Relaxed structures from a DFT study of interstitial Li in BP (F-43m)

They can include metastable forms, forms that only their symmetry keeps from distorting, and reference structures, such as a clean host or a free molecule. Many lattices were held, and may come from another functional.

A supercell with the defect (32 B, 1 Li and 32 P atoms, charge +1), relaxed in r2SCAN:
65
Lattice="0 9.0641 0 -9.0641 0 0 0 0 9.0641" pbc="T T T"
B -6.768 2.296 0.03
B -2.278 2.275 0.01
B -4.528 4.536 0
B -0.009 4.544 0.01
B -6.789 6.786 0.01
B -2.27 6.794 0
B -0.03 9.034 0.03
B -4.52 9.055 0.01
P -3.399 1.133 1.14
P -5.65 3.415 1.149
P -1.135 3.402 1.136
P -7.931 5.665 1.14
P -3.399 5.665 1.135
P -5.662 7.929 1.136
P -1.148 7.916 1.149
P -7.931 1.133 1.186
B -2.27 0.001 2.27
B -4.528 2.266 2.27
B -0.009 2.275 2.278
B -6.798 4.536 2.27
B -2.267 4.533 2.268
B -4.531 6.797 2.268
B 0.001 6.794 2.27
B -6.789 9.055 2.278
P -5.658 1.133 3.399
P -1.14 1.133 3.399
P -7.931 3.406 3.399
P -3.399 3.401 3.399
P -5.663 5.665 3.399
P -1.134 5.665 3.399
P -7.931 7.924 3.399
P -3.399 7.93 3.399
B -4.528 0.001 4.529
B -6.789 2.275 4.521
B -2.27 2.266 4.529
B -4.531 4.533 4.531
B 0.001 4.536 4.529
B -6.798 6.794 4.529
B -2.267 6.797 4.531
B -0.009 9.055 4.521
P -7.931 1.133 5.612
P -3.399 1.133 5.659
P -5.662 3.402 5.663
P -1.148 3.415 5.65
P -7.931 5.665 5.659
P -3.399 5.665 5.664
P -5.65 7.916 5.65
P -1.135 7.929 5.663
B -4.52 2.275 6.789
B -0.03 2.296 6.768
B -6.789 4.544 6.789
B -2.27 4.536 6.799
B -4.528 6.794 6.799
B -0.009 6.786 6.789
B -6.768 9.034 6.768
B -2.278 9.055 6.789
Li -7.931 1.133 7.931
P -5.612 1.133 7.931
P -1.186 1.133 7.931
P -3.399 3.406 7.931
P -7.931 3.452 7.931
P -5.658 5.665 7.931
P -1.14 5.665 7.931
P -7.931 7.878 7.931
P -3.399 7.924 7.931

A supercell with the defect (108 B, 1 Li and 108 P atoms, charge +1), relaxed in r2SCAN:
217
Lattice="0 13.5962 0 -13.5962 0 0 0 0 13.5962" pbc="T T T"
B -4.534 -0.001 0.001
B -11.299 2.297 0.031
B -6.795 2.267 0
B -2.282 2.276 0.01
B -4.535 4.536 0.001
B -0.01 4.548 0.01
B -11.329 6.801 0
B -6.796 6.8 0
B -2.269 6.801 0.001
B -9.06 9.061 0.001
B -4.533 9.063 0
B -0.001 9.062 0.001
B -11.32 11.315 0.01
B -6.795 11.327 0.001
B -9.048 13.586 0.01
B -0.032 13.564 0.032
P -7.923 1.134 1.139
P -3.407 1.132 1.139
P -5.665 3.4 1.135
P -1.137 3.403 1.137
P -12.463 5.673 1.139
P -7.928 5.669 1.135
P -3.401 5.667 1.134
P -10.196 7.931 1.135
P -5.665 7.931 1.134
P -1.135 7.931 1.135
P -12.464 10.189 1.139
P -7.93 10.195 1.134
P -3.403 10.193 1.135
P -10.194 12.459 1.137
P -5.665 12.461 1.135
P -12.464 1.132 1.189
P -10.18 3.416 1.151
P -1.151 12.445 1.151
B -2.272 0.002 2.272
B -9.058 2.265 2.272
B -4.535 2.268 2.269
B -0.01 2.276 2.282
B -11.331 4.538 2.272
B -6.797 4.533 2.267
B -2.269 4.535 2.269
B -9.063 6.799 2.267
B -4.533 6.799 2.267
B -0.001 6.801 2.269
B -11.328 9.061 2.269
B -6.797 9.064 2.267
B -2.267 9.063 2.267
B -13.595 11.324 2.272
B -9.061 11.327 2.269
B -4.533 11.329 2.267
B -11.32 13.586 2.282
B -6.795 13.595 2.269
P -10.192 1.133 3.407
P -5.665 1.133 3.402
P -1.139 1.132 3.407
P -12.463 3.404 3.407
P -7.928 3.401 3.403
P -3.401 3.4 3.401
P -10.195 5.669 3.403
P -5.665 5.666 3.4
P -1.134 5.667 3.401
P -12.464 7.931 3.402
P -7.93 7.931 3.4
P -3.4 7.931 3.4
P -10.196 10.195 3.401
P -5.666 10.196 3.4
P -1.135 10.193 3.403
P -12.464 12.457 3.407
P -7.93 12.462 3.401
P -3.403 12.461 3.403
B -9.06 -0.001 4.535
B -4.533 0 4.534
B -0.001 -0.001 4.535
B -11.329 2.267 4.534
B -6.796 2.267 4.533
B -2.269 2.268 4.535
B -9.063 4.534 4.533
B -4.532 4.534 4.533
B -0.001 4.536 4.535
B -11.33 6.8 4.533
B -6.797 6.799 4.532
B -2.267 6.799 4.533
B -9.063 9.064 4.533
B -4.532 9.064 4.532
B 0 9.063 4.534
B -11.328 11.327 4.535
B -6.797 11.329 4.533
B -2.267 11.329 4.533
P -12.463 1.133 5.665
P -7.928 1.133 5.665
P -3.402 1.133 5.665
P -10.196 3.401 5.665
P -5.665 3.4 5.665
P -1.135 3.4 5.665
P -12.463 5.668 5.665
P -7.93 5.666 5.665
P -3.4 5.666 5.665
P -10.196 7.931 5.665
P -5.665 7.931 5.665
P -1.134 7.931 5.665
P -12.464 10.194 5.665
P -7.93 10.196 5.665
P -3.4 10.196 5.666
P -10.196 12.461 5.665
P -5.665 12.462 5.665
P -1.135 12.461 5.665
B -11.329 0 6.795
B -6.796 0 6.796
B -9.06 2.268 6.795
B -4.533 2.267 6.796
B 0 2.267 6.795
B -11.328 4.536 6.795
B -6.797 4.534 6.797
B -2.267 4.533 6.797
B -9.062 6.799 6.797
B -4.532 6.799 6.797
B 0 6.8 6.796
B -11.33 9.063 6.796
B -6.797 9.064 6.797
B -2.267 9.064 6.797
B -9.063 11.329 6.797
B -4.533 11.329 6.797
B -0.001 11.327 6.795
B -2.269 13.595 6.795
P -10.191 1.132 7.923
P -5.665 1.133 7.929
P -1.139 1.134 7.923
P -12.464 3.405 7.923
P -7.929 3.4 7.929
P -3.403 3.401 7.928
P -10.196 5.667 7.929
P -5.665 5.666 7.93
P -1.135 5.669 7.928
P -12.463 7.931 7.929
P -7.93 7.931 7.93
P -3.4 7.931 7.93
P -10.195 10.193 7.928
P -5.665 10.196 7.93
P -1.134 10.195 7.93
P -12.463 12.457 7.923
P -7.928 12.461 7.928
P -3.401 12.462 7.93
B -11.319 2.277 9.048
B -0.01 13.586 9.048
B -9.058 0.002 9.058
B -4.535 -0.001 9.06
B -6.795 2.268 9.06
B -2.272 2.265 9.058
B -13.594 4.538 9.058
B -9.061 4.536 9.061
B -4.533 4.534 9.063
B -11.328 6.802 9.06
B -6.797 6.799 9.063
B -2.267 6.799 9.063
B -9.063 9.064 9.063
B -4.532 9.064 9.063
B -0.001 9.061 9.06
B -11.331 11.324 9.058
B -6.797 11.329 9.063
B -2.269 11.327 9.061
P -12.463 1.133 10.141
P -7.923 1.132 10.192
P -3.407 1.133 10.192
P -10.193 3.403 10.193
P -5.665 3.401 10.196
P -1.151 3.416 10.18
P -12.464 5.673 10.192
P -7.929 5.667 10.196
P -3.403 5.669 10.195
P -10.196 7.931 10.196
P -5.665 7.931 10.196
P -1.135 7.931 10.196
P -12.463 10.189 10.192
P -7.928 10.193 10.195
P -3.401 10.195 10.196
P -10.18 12.445 10.18
P -5.665 12.461 10.196
P -1.137 12.459 10.194
B -6.795 0 11.329
B -9.048 2.277 11.319
B -4.534 2.267 11.329
B -0.03 2.297 11.299
B -11.319 4.548 11.319
B -6.795 4.536 11.328
B -2.272 4.538 11.331
B -9.06 6.802 11.328
B -4.533 6.8 11.33
B 0 6.801 11.329
B -11.329 9.062 11.329
B -6.796 9.063 11.33
B -2.269 9.061 11.328
B -9.058 11.324 11.331
B -4.535 11.327 11.328
B -0.01 11.315 11.32
B -11.299 13.566 11.299
B -2.282 13.586 11.32
Li -12.463 1.133 12.463
P -10.141 1.133 12.463
P -5.665 1.133 12.463
P -1.189 1.132 12.464
P -7.923 3.405 12.464
P -3.407 3.404 12.463
P -12.463 3.455 12.463
P -10.191 5.673 12.464
P -5.665 5.668 12.463
P -1.139 5.673 12.463
P -12.463 7.931 12.463
P -7.928 7.931 12.463
P -3.402 7.931 12.464
P -10.192 10.189 12.463
P -5.665 10.194 12.464
P -1.139 10.189 12.464
P -12.464 12.407 12.464
P -7.923 12.457 12.463
P -3.407 12.457 12.464
B -9.058 4.538 13.594
B -2.272 11.324 13.595

A supercell with the defect (32 B, 1 Li and 32 P atoms, charge +1), relaxed in HSE06 with r2SCAN's correction to the forces for the k-mesh:
65
Lattice="0 9.0329 0 -9.0329 0 0 0 0 9.0329" pbc="T T T"
B -6.744 2.289 0.028
B -2.268 2.269 0.008
B -0.008 4.529 0.008
B -6.764 6.764 0.008
B -4.503 9.025 0.008
B -0.028 9.005 0.028
P -3.389 1.128 1.137
P -5.631 3.401 1.146
P -1.133 3.389 1.133
P -7.905 5.644 1.137
P -3.389 5.644 1.132
P -5.644 7.9 1.133
P -1.146 7.887 1.146
P -7.905 1.128 1.183
B -2.26 0.002 2.261
B -4.511 2.259 2.261
B -0.008 2.269 2.269
B -6.774 4.522 2.261
B -2.258 4.519 2.258
B -9.031 6.772 2.261
B -4.514 6.775 2.258
B -6.764 9.025 2.269
P -5.64 1.128 3.389
P -1.137 1.128 3.389
P -7.905 3.393 3.389
P -3.389 3.388 3.389
P -5.645 5.644 3.389
P -1.132 5.644 3.389
P -7.905 7.896 3.389
P -3.389 7.901 3.389
B -4.511 0.002 4.511
B -6.764 2.269 4.504
B -2.261 2.259 4.511
B -9.031 4.522 4.511
B -4.514 4.519 4.514
B -6.774 6.772 4.511
B -2.258 6.775 4.514
B -0.008 9.025 4.504
P -7.905 1.128 5.595
P -3.389 1.128 5.64
P -5.644 3.388 5.645
P -1.146 3.401 5.632
P -7.905 5.644 5.64
P -3.389 5.644 5.646
P -5.631 7.887 5.632
P -1.133 7.9 5.644
B -0.028 2.289 6.744
B -6.744 9.005 6.744
B -4.503 2.269 6.764
B -6.764 4.529 6.764
B -2.261 4.522 6.774
B -4.511 6.772 6.774
B -0.008 6.764 6.764
B -2.268 9.025 6.764
Li -7.904 1.129 7.904
P -5.595 1.128 7.905
P -1.183 1.128 7.905
P -7.905 3.438 7.905
P -3.389 3.393 7.905
P -5.64 5.644 7.905
P -1.137 5.644 7.905
P -7.905 7.85 7.905
P -3.389 7.896 7.905
B -4.511 4.522 9.031
B -2.26 6.772 9.031

A supercell with the defect (32 B, 1 Li and 32 P atoms, charge +1), relaxed in PBEsol with r2SCAN's correction to the forces for the k-mesh:
65
Lattice="0 9.0421 0 -9.0421 0 0 0 0 9.0421" pbc="T T T"
B -6.75 2.292 0.028
B -2.271 2.271 0.008
B -0.008 4.534 0.008
B -6.771 6.771 0.008
B -4.508 9.034 0.008
B -0.028 9.014 0.029
P -3.392 1.129 1.139
P -5.636 3.406 1.148
P -1.134 3.392 1.134
P -7.913 5.65 1.139
P -3.392 5.65 1.133
P -5.65 7.908 1.134
P -1.148 7.894 1.148
P -7.913 1.129 1.185
B -2.263 0.002 2.263
B -4.516 2.261 2.263
B -0.008 2.271 2.271
B -6.781 4.526 2.263
B -2.26 4.524 2.261
B -9.04 6.779 2.263
B -4.518 6.782 2.261
B -6.771 9.034 2.271
P -5.646 1.129 3.392
P -1.138 1.129 3.392
P -7.913 3.396 3.392
P -3.392 3.391 3.392
P -5.651 5.65 3.392
P -1.133 5.65 3.392
P -7.913 7.904 3.392
P -3.392 7.909 3.392
B -4.516 0.002 4.516
B -6.771 2.271 4.508
B -2.263 2.261 4.516
B -9.04 4.526 4.516
B -4.518 4.524 4.519
B -6.781 6.779 4.516
B -2.26 6.782 4.519
B -0.008 9.034 4.508
P -7.913 1.129 5.599
P -3.392 1.129 5.646
P -1.148 3.406 5.637
P -7.913 5.65 5.646
P -5.636 7.894 5.637
P -5.65 3.392 5.65
P -3.392 5.65 5.651
P -1.134 7.908 5.65
B -4.508 2.271 6.771
B -0.028 2.292 6.75
B -6.771 4.534 6.771
B -2.263 4.526 6.781
B -4.516 6.779 6.781
B -0.008 6.771 6.771
B -6.75 9.014 6.75
B -2.271 9.034 6.771
Li -7.911 1.131 7.912
P -5.599 1.129 7.913
P -1.185 1.129 7.913
P -7.913 3.443 7.913
P -3.392 3.396 7.913
P -5.646 5.65 7.913
P -1.138 5.65 7.913
P -7.913 7.857 7.913
P -3.392 7.904 7.913
B -4.516 4.526 9.041
B -2.263 6.779 9.041
